Magnetic moments of Li2CoV3O10 (Pm)

The starting structure is that of LiV2O5 (Pm), with the V on one of its sites replaced by Co.

Method
VASP relaxed the atoms and the lattice in PBE+U, with PBE PAW potentials (Li_sv, O, V_pv, Co), a 520 eV cutoff, Gaussian smearing of 0.05 eV, U = 3.25 eV on V d, U = 3.32 eV on Co d and 5×7×2 k-points along the computed cell's own vectors. r2SCAN was run once at that geometry, with no U, from the same starting spins. The spins are collinear and spin–orbit coupling is left out, so no moment has an orbital part. An atom's moment is the part within a sphere round it, so the atoms' moments needn't add up to the cell's. In a test, such moments on V to Ni lay typically 0.2 to 0.4 μB from measured ordered moments.

Computing times, on virtual CPUs of a shared Intel Xeon server
Method | k-points | Work | Runs | Total CPU time
PBE+U (VASP) | 5×7×2 | 1 cell of 16 atoms, relaxed | 8 | 62 min
r2SCAN (VASP) | 5×7×2 | 1 cell of 16 atoms, fixed geometry | 1 | 33 min
A total includes any relaxation, mostly from another method's geometry, and further runs for band edges, spin states, other properties or references, whose cells and meshes can differ.

The atoms moved far, or the cell changed much in shape, as it relaxed. So its bonds may not be those of the starting structure. The PBE+U formation energy is against the pure elements, each relaxed by the same method but with no U on V or Co. It includes the fitted corrections of Wang et al. (2021) that the Materials Project uses: −0.687 eV for each O, −1.700 eV for each V and −1.638 eV for each Co. In a test on known compounds, such values lay typically 0.05 eV per atom from measured enthalpies, and over 0.18 in one case of ten. It doesn't show whether the crystal is stable against other compounds.

Structure
The crystal is monoclinic (Pm). Its 16-atom cell in POSCAR format:
Li2CoV3O10
1.0
4.9558 0 0.1542
0 3.5354 0
0.3529 0 11.6911
Li O V Co
2 10 3 1
Direct
0.7124 0 0.7761
0.353 0.5 0.1686
0.5354 0 0.1265
0.4153 0.5 0.6176
0.4211 0.5 0.869
0.5892 0 0.3945
0.9632 0 0.9103
0.0257 0.5 0.4364
0.0485 0.5 0.0601
0.9818 0 0.5778
0.9431 0.5 0.7505
0.0335 0 0.2534
0.0921 0.5 0.6032
0.0945 0.5 0.901
0.9162 0 0.3955
0.875 0 0.102

Spin moments in μB, in the same order of atoms:
PBE+U: 0.00 0.00 0.53 0.00 0.00 0.01 0.04 0.00 0.11 0.00 0.00 0.07 0.00 0.06 0.02 2.94
r2SCAN: 0.00 0.00 0.58 0.00 −0.01 0.02 0.05 0.00 0.12 0.00 0.00 0.09 0.01 0.07 −0.01 2.86

Results
Net spin moment of the 16-atom cell: PBE+U gives 4.00 μB, r2SCAN gives 4.01 μB
Formation energy: PBE+U gives −2.146 eV/atom
Volume: PBE+U gives 12.79 Å³ per atom

In PBE+U the state given has parallel spins, and a gap at the computed k-points. Its spins started with sizes of 3 μB on V and 0.6 μB on Co. The crystal was relaxed from a start with parallel spins. No other order was tried, so the true one is left open. The relaxation kept the symmetry of the atoms and their starting spins. Any distortions of under 0.02 Å were then averaged out.